Relaxed structures: In2NP

In In2NP, every In atom was replaced by Al or Ga. Each began in the structure of In2NP, and the atoms and the lattice relaxed within its symmetry.

In2NP (P4/mmm), unstable to distortion according to a learned potential, relaxed in PBEsol (VASP):
{"group": "P4/mmm", "cell": {"a": 3.619, "c": 5.096}, "sites": [["In", "1a", 0, 0, 0], ["In", "1d", 0.5, 0.5, 0.5], ["N", "1c", 0.5, 0.5, 0], ["P", "1b", 0, 0, 0.5]]}

Ga2NP (P4/mmm), unstable to distortion according to a learned potential, relaxed in PBEsol (VASP):
{"group": "P4/mmm", "cell": {"a": 3.35, "c": 4.725}, "sites": [["Ga", "1a", 0, 0, 0], ["Ga", "1d", 0.5, 0.5, 0.5], ["N", "1c", 0.5, 0.5, 0], ["P", "1b", 0, 0, 0.5]]}
